Relaxed structures: IrAl2

Films of IrAl2 with (10-10) faces were cut to different thicknesses. Each has the bulk's composition, and bare surfaces. The in-plane lattice was held at the bulk's, and all atoms relaxed.

IrAl2 (P-62m), relaxed in PBEsol:
{"group": "P-62m", "cell": {"a": 7.1, "c": 2.968}, "sites": [["Al", "3f", 0, 0.6256, 0], ["Al", "3g", 0, 0.2851, 0.5], ["Ir", "1a", 0, 0, 0], ["Ir", "2d", "1/3", "2/3", 0.5]]}

The (10-10) surface of IrAl2 (P-62m), 6.1 Å film, relaxed in r2SCAN:
9
Lattice="7.1036 0 0 0 2.9729 0 0 0 17.6041" pbc="T T F"
Al 2.049 0 6.528
Ir 0.049 1.486 6.875
Al 4.637 1.486 7.028
Ir 3.569 0 8.802
Al 6.28 0 8.802
Al 1.543 1.486 8.802
Al 4.637 1.486 10.576
Ir 0.049 1.486 10.729
Al 2.049 0 11.076

The (10-10) surface of IrAl2 (P-62m), 6.1 Å film, relaxed in PBEsol:
9
Lattice="7.0999 0 0 0 2.9677 0 0 0 17.6041" pbc="T T F"
Al 2.046 0 6.522
Ir 0.046 1.484 6.88
Al 4.633 1.484 7.012
Ir 3.574 0 8.802
Al 6.275 0 8.802
Al 1.55 1.484 8.802
Al 4.633 1.484 10.592
Ir 0.046 1.484 10.725
Al 2.046 0 11.082

The (10-10) surface of IrAl2 (P-62m), 12.3 Å film, relaxed in r2SCAN:
18
Lattice="7.1036 0 0 0 2.9729 0 0 0 23.753" pbc="T T F"
Al 2.019 0 6.525
Ir 0.025 1.486 6.896
Al 4.627 1.486 7.005
Ir 3.561 0 8.776
Al 6.244 0 8.781
Al 1.536 1.486 8.821
Al 4.591 1.486 10.509
Ir 0.022 1.486 10.886
Al 2.238 0 11.102
Al 5.79 0 12.651
Ir 3.573 1.486 12.867
Al 1.039 1.486 13.244
Al 5.088 1.486 14.932
Ir 0.009 0 14.977
Al 2.693 0 14.972
Al 1.075 1.486 16.748
Ir 3.576 1.486 16.857
Al 5.571 0 17.228

The (10-10) surface of IrAl2 (P-62m), 12.3 Å film, relaxed in PBEsol:
18
Lattice="7.0999 0 0 0 2.9677 0 0 0 23.753" pbc="T T F"
Al 2.016 0 6.522
Ir 0.022 1.484 6.903
Al 4.625 1.484 6.992
Ir 3.561 0 8.773
Al 6.242 0 8.788
Al 1.538 1.484 8.825
Al 4.587 1.484 10.51
Ir 0.023 1.484 10.889
Al 2.236 0 11.106
Al 5.786 0 12.647
Ir 3.573 1.484 12.864
Al 1.037 1.484 13.243
Al 5.088 1.484 14.928
Ir 0.012 0 14.98
Al 2.692 0 14.965
Al 1.075 1.484 16.761
Ir 3.572 1.484 16.85
Al 5.566 0 17.231

The (10-10) surface of IrAl2 (P-62m), 18.4 Å film, relaxed in r2SCAN:
27
Lattice="7.1036 0 0 0 2.9729 0 0 0 29.9019" pbc="T T F"
Al 2.013 0 6.518
Ir 0.017 1.486 6.885
Al 4.615 1.486 6.998
Ir 3.553 0 8.779
Al 6.233 0 8.77
Al 1.528 1.486 8.811
Al 4.584 1.486 10.515
Ir 0.011 1.486 10.863
Al 2.236 0 11.095
Al 5.786 0 12.649
Ir 3.569 1.486 12.883
Al 1.029 1.486 13.206
Ir 0.018 0 14.951
Al 2.68 0 14.951
Al 5.094 1.486 14.951
Al 1.029 1.486 16.696
Ir 3.569 1.486 17.019
Al 5.786 0 17.253
Al 2.236 0 18.807
Ir 0.011 1.486 19.039
Al 4.584 1.486 19.387
Ir 3.553 0 21.123
Al 6.233 0 21.132
Al 1.528 1.486 21.091
Al 4.615 1.486 22.903
Ir 0.017 1.486 23.017
Al 2.013 0 23.384

The (10-10) surface of IrAl2 (P-62m), 18.4 Å film, relaxed in PBEsol:
27
Lattice="7.0999 0 0 0 2.9677 0 0 0 29.9019" pbc="T T F"
Al 2.01 0 6.518
Ir 0.015 1.484 6.894
Al 4.614 1.484 6.987
Ir 3.554 0 8.778
Al 6.231 0 8.779
Al 1.531 1.484 8.817
Al 4.581 1.484 10.518
Ir 0.012 1.484 10.866
Al 2.234 0 11.1
Al 5.782 0 12.647
Ir 3.566 1.484 12.883
Al 1.027 1.484 13.207
Ir 0.016 0 14.951
Al 2.681 0 14.951
Al 5.089 1.484 14.951
Al 1.027 1.484 16.695
Ir 3.566 1.484 17.019
Al 5.782 0 17.255
Al 2.234 0 18.802
Ir 0.012 1.484 19.035
Al 4.581 1.484 19.384
Ir 3.554 0 21.124
Al 6.231 0 21.123
Al 1.531 1.484 21.085
Al 4.614 1.484 22.915
Ir 0.015 1.484 23.008
Al 2.01 0 23.384
